Relaxed structures: Ag3In

In Ag3In, one Ag atom in 24 was replaced by Sr or Lu. All runs used one cell of 32 atoms, in which the atoms and the lattice relaxed.

Sr substituting for Ag in Ag3In (Pm-3m), 1 in 24, relaxed in r2SCAN:
{"group": "P4/mmm", "cell": {"a": 8.546, "c": 8.369}, "sites": [["Ag", "1b", 0, 0, 0.5], ["Ag", "1c", 0.5, 0.5, 0], ["Ag", "1d", 0.5, 0.5, 0.5], ["Ag", "2e", 0, 0.5, 0.5], ["Ag", "2f", 0, 0.5, 0], ["Ag", "8s", 0, 0.2639, 0.2581], ["Ag", "8t", 0.2527, 0.5, 0.2551], ["In", "4j", 0.2645, 0.2645, 0], ["In", "4k", 0.2484, 0.2484, 0.5], ["Sr", "1a", 0, 0, 0]]}

Sr substituting for Ag in Ag3In (Pm-3m), 1 in 24, relaxed in PBEsol:
{"group": "P4/mmm", "cell": {"a": 8.429, "c": 8.282}, "sites": [["Ag", "1b", 0, 0, 0.5], ["Ag", "1c", 0.5, 0.5, 0], ["Ag", "1d", 0.5, 0.5, 0.5], ["Ag", "2e", 0, 0.5, 0.5], ["Ag", "2f", 0, 0.5, 0], ["Ag", "8s", 0, 0.262, 0.2578], ["Ag", "8t", 0.2519, 0.5, 0.2543], ["In", "4j", 0.2635, 0.2635, 0], ["In", "4k", 0.2493, 0.2493, 0.5], ["Sr", "1a", 0, 0, 0]]}

Sr substituting for Ag in Ag3In (Pm-3m), 1 in 24, relaxed in r2SCAN+SOC:
{"group": "P4/mmm", "cell": {"a": 8.532, "c": 8.383}, "sites": [["Ag", "1b", 0, 0, 0.5], ["Ag", "1c", 0.5, 0.5, 0], ["Ag", "1d", 0.5, 0.5, 0.5], ["Ag", "2e", 0, 0.5, 0.5], ["Ag", "2f", 0, 0.5, 0], ["Ag", "8s", 0, 0.2635, 0.2584], ["Ag", "8t", 0.2525, 0.5, 0.2549], ["In", "4j", 0.2644, 0.2644, 0], ["In", "4k", 0.2488, 0.2488, 0.5], ["Sr", "1a", 0, 0, 0]]}

Sr substituting for Ag in Ag3In (Pm-3m), 1 in 24, relaxed in HSE06:
{"group": "P4/mmm", "cell": {"a": 8.597, "c": 8.445}, "sites": [["Ag", "1b", 0, 0, 0.5], ["Ag", "1c", 0.5, 0.5, 0], ["Ag", "1d", 0.5, 0.5, 0.5], ["Ag", "2e", 0, 0.5, 0.5], ["Ag", "2f", 0, 0.5, 0], ["Ag", "8s", 0, 0.2635, 0.258], ["Ag", "8t", 0.2524, 0.5, 0.255], ["In", "4j", 0.2649, 0.2649, 0], ["In", "4k", 0.2485, 0.2485, 0.5], ["Sr", "1a", 0, 0, 0]]}

Lu substituting for Ag in Ag3In (Pm-3m), 1 in 24, relaxed in r2SCAN:
{"group": "P4/mmm", "cell": {"a": 8.415, "c": 8.446}, "sites": [["Ag", "1b", 0, 0, 0.5], ["Ag", "1c", 0.5, 0.5, 0], ["Ag", "1d", 0.5, 0.5, 0.5], ["Ag", "2e", 0, 0.5, 0.5], ["Ag", "2f", 0, 0.5, 0], ["Ag", "8s", 0, 0.2538, 0.2534], ["Ag", "8t", 0.2507, 0.5, 0.2521], ["In", "4j", 0.258, 0.258, 0], ["In", "4k", 0.2503, 0.2503, 0.5], ["Lu", "1a", 0, 0, 0]]}

Lu substituting for Ag in Ag3In (Pm-3m), 1 in 24, relaxed in PBEsol:
{"group": "P4/mmm", "cell": {"a": 8.334, "c": 8.317}, "sites": [["Ag", "1b", 0, 0, 0.5], ["Ag", "1c", 0.5, 0.5, 0], ["Ag", "1d", 0.5, 0.5, 0.5], ["Ag", "2e", 0, 0.5, 0.5], ["Ag", "2f", 0, 0.5, 0], ["Ag", "8s", 0, 0.254, 0.2527], ["Ag", "8t", 0.2506, 0.5, 0.2522], ["In", "4j", 0.258, 0.258, 0], ["In", "4k", 0.25, 0.25, 0.5], ["Lu", "1a", 0, 0, 0]]}

Lu substituting for Ag in Ag3In (Pm-3m), 1 in 24, relaxed in r2SCAN+SOC:
{"group": "P4/mmm", "cell": {"a": 8.427, "c": 8.405}, "sites": [["Ag", "1b", 0, 0, 0.5], ["Ag", "1c", 0.5, 0.5, 0], ["Ag", "1d", 0.5, 0.5, 0.5], ["Ag", "2e", 0, 0.5, 0.5], ["Ag", "2f", 0, 0.5, 0], ["Ag", "8s", 0, 0.2539, 0.2535], ["Ag", "8t", 0.2508, 0.5, 0.2521], ["In", "4j", 0.258, 0.258, 0], ["In", "4k", 0.2503, 0.2503, 0.5], ["Lu", "1a", 0, 0, 0]]}

Lu substituting for Ag in Ag3In (Pm-3m), 1 in 24, relaxed in HSE06:
{"group": "P4/mmm", "cell": {"a": 8.454, "c": 8.542}, "sites": [["Ag", "1b", 0, 0, 0.5], ["Ag", "1c", 0.5, 0.5, 0], ["Ag", "1d", 0.5, 0.5, 0.5], ["Ag", "2e", 0, 0.5, 0.5], ["Ag", "2f", 0, 0.5, 0], ["Ag", "8s", 0, 0.2539, 0.2537], ["Ag", "8t", 0.2506, 0.5, 0.2521], ["In", "4j", 0.2587, 0.2587, 0], ["In", "4k", 0.2504, 0.2504, 0.5], ["Lu", "1a", 0, 0, 0]]}

Lu substituting for Ag in Ag3In (Pm-3m), 1 in 24, relaxed in HISS:
{"group": "P4/mmm", "cell": {"a": 8.435, "c": 8.544}, "sites": [["Ag", "1b", 0, 0, 0.5], ["Ag", "1c", 0.5, 0.5, 0], ["Ag", "1d", 0.5, 0.5, 0.5], ["Ag", "2e", 0, 0.5, 0.5], ["Ag", "2f", 0, 0.5, 0], ["Ag", "8s", 0, 0.2538, 0.2541], ["Ag", "8t", 0.2506, 0.5, 0.2521], ["In", "4j", 0.259, 0.259, 0], ["In", "4k", 0.2505, 0.2505, 0.5], ["Lu", "1a", 0, 0, 0]]}
